Pt8Te7Se (R3m)

This crystal was derived from PtTe (R-3m) by replacing 12.5% of the Te by Se in an ordered pattern.

How was it computed?
We optimised the atoms and lattice with plane-wave r2SCAN+D3(BJ) in VASP, keeping the symmetry. For comparison we relaxed it with rev-vdW-DF2 (VASP).

Computing times, on virtual CPUs of a shared Intel Xeon server
Method | k-points | One run
r2SCAN+D3(BJ) (VASP) | 5×5×5 | not given
r2SCAN+D3(BJ) (GPAW) | 5×5×5 | 16 min on 8 CPUs
rev-vdW-DF2 (VASP) | 5×5×5 | not given
One run is the wall time to compute the 16-atom cell from scratch, at fixed geometry with those k-points, plus any analysis of its bands, orbitals and charges, which differs between methods.

The density of states is a broadened average over interpolated bands, and can be 20% or more from the value at the Fermi level itself.

Where are the atoms?
data_Pt8Te7Se
_symmetry_space_group_name_H-M 'R3m'
_symmetry_Int_Tables_number 160
_cell_length_a 7.862
_cell_length_b 7.862
_cell_length_c 20.109
_cell_angle_alpha 90
_cell_angle_beta 90
_cell_angle_gamma 120
loop_
_atom_site_label
_atom_site_fract_x
_atom_site_fract_y
_atom_site_fract_z
Se1 0 0 0.9064
Te1 0.1668 0.3335 0.2349
Te2 0.004 0.502 0.0985
Te3 0 0 0.0999
Pt1 0.342 0.171 0.2945
Pt2 0 0 0.6304
Pt3 0.333 0.1665 0.0378
Pt4 0 0 0.3663

What does the calculation predict?
Property | Method and value
Formation energy (eV/atom) | r2SCAN+D3(BJ) gives −0.369, rev-vdW-DF2 gives −0.306
Volume per atom (Å³) | r2SCAN+D3(BJ) gives 22.42, rev-vdW-DF2 gives 22.79
Density of states within 0.4 eV of E_F (states/eV per atom) | r2SCAN+D3(BJ) gives 0.44, rev-vdW-DF2 gives 0.48

It has no band gap in r2SCAN+D3(BJ), and the states at the Fermi level are mainly Pt d and Te p.